Relaxed structures: YRh4CuGa2

In YRh4CuGa2, one Ga atom in 8 (14-fold site) was replaced by Cd or Sn. All runs used one cell of 32 atoms, in which the atoms and the lattice relaxed.

YRh4CuGa2 (P4/mmm), relaxed in PBEsol:
{"group": "P4/mmm", "cell": {"a": 4.316, "c": 6.209}, "sites": [["Cu", "1d", 0.5, 0.5, 0.5], ["Ga", "1b", 0, 0, 0.5], ["Ga", "1c", 0.5, 0.5, 0], ["Rh", "4i", 0, 0.5, 0.2726], ["Y", "1a", 0, 0, 0]]}

YRh4CuGa2 (P4/mmm), relaxed in r2SCAN+D3(BJ):
{"group": "P4/mmm", "cell": {"a": 4.318, "c": 6.206}, "sites": [["Cu", "1d", 0.5, 0.5, 0.5], ["Ga", "1b", 0, 0, 0.5], ["Ga", "1c", 0.5, 0.5, 0], ["Rh", "4i", 0, 0.5, 0.2724], ["Y", "1a", 0, 0, 0]]}

Cd substituting for Ga (14-fold site) in YRh4CuGa2 (P4/mmm), 1 in 8, relaxed in r2SCAN:
{"group": "I4/mmm", "cell": {"a": 8.709, "c": 12.551}, "sites": [["Cd", "2b", 0, 0, 0.5], ["Cu", "4d", 0, 0.5, 0.25], ["Cu", "4e", 0, 0, 0.2545], ["Ga", "2a", 0, 0, 0], ["Ga", "4c", 0, 0.5, 0], ["Ga", "8f", 0.25, 0.25, 0.25], ["Rh", "16n", 0, 0.2473, 0.1358], ["Rh", "16n", 0, 0.258, 0.3601], ["Y", "8h", 0.2498, 0.2498, 0.5]]}

Cd substituting for Ga (14-fold site) in YRh4CuGa2 (P4/mmm), 1 in 8, relaxed in PBEsol:
{"group": "I4/mmm", "cell": {"a": 8.656, "c": 12.487}, "sites": [["Cd", "2b", 0, 0, 0.5], ["Cu", "4d", 0, 0.5, 0.25], ["Cu", "4e", 0, 0, 0.2542], ["Ga", "2a", 0, 0, 0], ["Ga", "4c", 0, 0.5, 0], ["Ga", "8f", 0.25, 0.25, 0.25], ["Rh", "16n", 0, 0.2475, 0.1357], ["Rh", "16n", 0, 0.2575, 0.3604], ["Y", "8h", 0.2496, 0.2496, 0.5]]}

Cd substituting for Ga (14-fold site) in YRh4CuGa2 (P4/mmm), 1 in 8, relaxed in r2SCAN+D3(BJ):
{"group": "I4/mmm", "cell": {"a": 8.664, "c": 12.476}, "sites": [["Cd", "2a", 0, 0, 0], ["Cu", "4d", 0, 0.5, 0.25], ["Cu", "4e", 0, 0, 0.2458], ["Ga", "2b", 0, 0, 0.5], ["Ga", "4c", 0, 0.5, 0], ["Ga", "8f", 0.25, 0.25, 0.25], ["Rh", "16n", 0, 0.2474, 0.3646], ["Rh", "16n", 0, 0.2577, 0.1396], ["Y", "8h", 0.2496, 0.2496, 0]]}

Sn substituting for Ga (14-fold site) in YRh4CuGa2 (P4/mmm), 1 in 8, relaxed in r2SCAN:
{"group": "I4/mmm", "cell": {"a": 8.729, "c": 12.494}, "sites": [["Cu", "4d", 0, 0.5, 0.25], ["Cu", "4e", 0, 0, 0.2486], ["Ga", "2b", 0, 0, 0.5], ["Ga", "4c", 0, 0.5, 0], ["Ga", "8f", 0.25, 0.25, 0.25], ["Rh", "16n", 0, 0.2491, 0.3623], ["Rh", "16n", 0, 0.2541, 0.1361], ["Sn", "2a", 0, 0, 0], ["Y", "8h", 0.2459, 0.2459, 0.5]]}

Sn substituting for Ga (14-fold site) in YRh4CuGa2 (P4/mmm), 1 in 8, relaxed in PBEsol:
{"group": "I4/mmm", "cell": {"a": 8.679, "c": 12.429}, "sites": [["Cu", "4d", 0, 0.5, 0.25], ["Cu", "4e", 0, 0, 0.2515], ["Ga", "2a", 0, 0, 0], ["Ga", "4c", 0, 0.5, 0], ["Ga", "8f", 0.25, 0.25, 0.25], ["Rh", "16n", 0, 0.249, 0.1374], ["Rh", "16n", 0, 0.2542, 0.3639], ["Sn", "2b", 0, 0, 0.5], ["Y", "8h", 0.2461, 0.2461, 0]]}

Sn substituting for Ga (14-fold site) in YRh4CuGa2 (P4/mmm), 1 in 8, relaxed in r2SCAN+D3(BJ):
{"group": "I4/mmm", "cell": {"a": 8.681, "c": 12.433}, "sites": [["Cu", "4d", 0, 0.5, 0.25], ["Cu", "4e", 0, 0, 0.2515], ["Ga", "2a", 0, 0, 0], ["Ga", "4c", 0, 0.5, 0], ["Ga", "8f", 0.25, 0.25, 0.25], ["Rh", "16n", 0, 0.249, 0.1374], ["Rh", "16n", 0, 0.2542, 0.364], ["Sn", "2b", 0, 0, 0.5], ["Y", "8h", 0.2459, 0.2459, 0]]}
